Relaxed structures: Mo2GeSi3

Films of Mo2GeSi3 with (110) faces were cut to different thicknesses. Each has the bulk's composition, and bare surfaces. The in-plane lattice was held at the bulk's, and all atoms relaxed.

Mo2GeSi3 (P4mm), relaxed in r2SCAN (VASP):
{"group": "P4mm", "cell": {"a": 3.232, "c": 7.922}, "sites": [["Ge", "1b", 0.5, 0.5, 0.8365], ["Mo", "1a", 0, 0, 0.0064], ["Mo", "1b", 0.5, 0.5, 0.4977], ["Si", "1a", 0, 0, 0.3339], ["Si", "1a", 0, 0, 0.6572], ["Si", "1b", 0.5, 0.5, 0.1683]]}

The (110) surface of Mo2GeSi3 (P4mm), 4.6 Å film, relaxed in r2SCAN (VASP):
12
Lattice="7.9226 0 0 0 4.5711 0 0 0 15.2758" pbc="T T F"
Ge 1.273 0 6.307
Mo 4.004 0 6.547
Si 6.563 0 6.5
Si 2.735 2.286 6.603
Si 5.267 2.286 6.56
Mo 7.887 2.286 6.676
Mo 7.887 0 8.599
Si 2.735 0 8.673
Si 5.267 0 8.716
Mo 4.004 2.286 8.729
Si 6.563 2.286 8.775
Ge 1.273 2.286 8.969

The (110) surface of Mo2GeSi3 (P4mm), 4.6 Å film, relaxed in PBEsol (GPAW):
12
Lattice="7.9243 0 0 0 4.5534 0 0 0 15.2758" pbc="T T F"
Ge 1.298 0 6.292
Si 6.553 0 6.48
Si 5.265 2.277 6.546
Mo 3.999 0 6.559
Si 2.724 2.277 6.588
Mo 7.896 2.277 6.712
Mo 7.896 0 8.564
Si 2.724 0 8.688
Si 5.265 0 8.73
Mo 3.999 2.277 8.717
Si 6.553 2.277 8.796
Ge 1.298 2.277 8.984

The (110) surface of Mo2GeSi3 (P4mm), 6.8 Å film, relaxed in r2SCAN (VASP):
18
Lattice="7.9226 0 0 0 4.5711 0 0 0 17.5517" pbc="T T F"
Ge 1.238 0 6.339
Si 2.777 2.286 6.479
Si 5.289 2.286 6.544
Mo 4 0 6.612
Si 6.564 0 6.583
Mo 7.849 2.286 6.58
Si 2.699 0 8.776
Si 5.259 0 8.776
Mo 7.906 0 8.776
Ge 1.304 2.286 8.776
Mo 3.98 2.286 8.776
Si 6.607 2.286 8.776
Mo 4 0 10.94
Si 6.564 0 10.968
Si 5.289 2.286 11.007
Mo 7.849 2.286 10.971
Si 2.777 2.286 11.073
Ge 1.238 0 11.213

The (110) surface of Mo2GeSi3 (P4mm), 6.8 Å film, relaxed in PBEsol (GPAW):
18
Lattice="7.9243 0 0 0 4.5534 0 0 0 17.5517" pbc="T T F"
Ge 1.26 0 6.359
Si 2.751 2.277 6.491
Si 5.287 2.277 6.536
Mo 3.996 0 6.622
Si 6.571 0 6.574
Mo 7.86 2.277 6.596
Si 2.692 0 8.776
Si 5.264 0 8.776
Mo 7.908 0 8.776
Ge 1.308 2.277 8.776
Mo 3.982 2.277 8.776
Si 6.604 2.277 8.776
Mo 3.996 0 10.93
Si 6.571 0 10.978
Si 5.287 2.277 11.016
Mo 7.86 2.277 10.955
Si 2.751 2.277 11.061
Ge 1.26 0 11.193

The (110) surface of Mo2GeSi3 (P4mm), 9.1 Å film, relaxed in r2SCAN (VASP):
24
Lattice="7.9226 0 0 0 4.5711 0 0 0 19.8275" pbc="T T F"
Ge 1.229 0 6.315
Si 2.793 2.286 6.465
Mo 4.009 0 6.603
Si 6.566 0 6.57
Si 5.28 2.286 6.572
Mo 7.837 2.286 6.569
Si 2.694 0 8.726
Ge 1.309 2.286 8.729
Si 5.272 0 8.777
Mo 7.893 0 8.769
Mo 3.977 2.286 8.807
Si 6.6 2.286 8.775
Mo 3.977 0 11.021
Ge 1.309 0 11.099
Si 6.6 0 11.052
Si 2.694 2.286 11.102
Si 5.272 2.286 11.051
Mo 7.893 2.286 11.059
Mo 4.009 2.286 13.224
Si 5.28 0 13.255
Mo 7.837 0 13.259
Si 6.566 2.286 13.258
Si 2.793 0 13.362
Ge 1.229 2.286 13.513

The (110) surface of Mo2GeSi3 (P4mm), 9.1 Å film, relaxed in PBEsol (GPAW):
24
Lattice="7.9243 0 0 0 4.5534 0 0 0 19.8275" pbc="T T F"
Ge 1.244 0 6.333
Si 2.776 2.277 6.472
Mo 4.005 0 6.616
Si 6.574 0 6.564
Si 5.277 2.277 6.567
Mo 7.848 2.277 6.588
Si 2.688 0 8.732
Ge 1.313 2.277 8.738
Si 5.275 0 8.78
Mo 7.895 0 8.775
Mo 3.977 2.277 8.811
Si 6.598 2.277 8.781
Mo 3.977 0 11.016
Si 6.598 0 11.047
Si 5.275 2.277 11.047
Ge 1.313 0 11.089
Si 2.688 2.277 11.095
Mo 7.895 2.277 11.052
Mo 7.848 0 13.239
Mo 4.005 2.277 13.211
Si 5.277 0 13.261
Si 6.574 2.277 13.263
Si 2.776 0 13.355
Ge 1.244 2.277 13.495
